Tetragonal Cu6TaNbS8 from first principles

This crystal was modelled from Cu6TaNbTe8 (P-42m; itself made from Cu3TaTe4 by substitution) by replacing Te by S.

Method
PBEsol: plane-wave DFT (GPAW), gave the structure
PET-OMAD-S: machine-learned potential, relaxed for itself

Computing times, on virtual CPUs of a shared server
Method | k-points | One run
PBEsol (GPAW) | 5×5×3 | 4 min on 2 CPUs
PET-OMAD-S | n/a | under 1 s on 1 CPU
One run is the wall time to compute the 16-atom cell from scratch, at fixed geometry with those k-points, plus any analysis of its bands, orbitals and charges, which differs between methods.

The formation energy's elemental references include the S8 molecule.

Properties
Property | PBEsol | PET-OMAD-S
Band gap (eV) | 1.73 | n/a
Formation energy (eV/atom) | −0.631 | −0.626
Volume per atom (Å³) | 20.14 | 20.00
Bulk modulus (GPa) | n/a | 42
Harmonic-mean hole mass (m_e) | 0.76 | n/a

In PBEsol the gap is indirect; the valence edge is mainly Cu d and S p; the conduction edge is mainly Nb d and Cu d.

Stability
At 0 K, PET-OMAD-S finds no imaginary vibration in a supercell of 64 atoms.

Structure
The crystal is tetragonal (P-42m). Its primitive cell in POSCAR format:
Cu6TaNbS8
1.0
0 -3.8478 3.8478
0 3.8478 3.8478
-10.8837 0 0
Cu Nb S Ta
6 1 8 1
Direct
0.5 0 0
0 0 0.2494
0 0.5 0
0.5 0 0.5
0 0 0.7506
0 0.5 0.5
0 0 0
0.2447 0.2447 0.1222
0.7553 0.7553 0.1222
0.7552 0.2448 0.3775
0.2448 0.7552 0.3775
0.2448 0.2448 0.6225
0.7552 0.7552 0.6225
0.7553 0.2447 0.8778
0.2447 0.7553 0.8778
0 0 0.5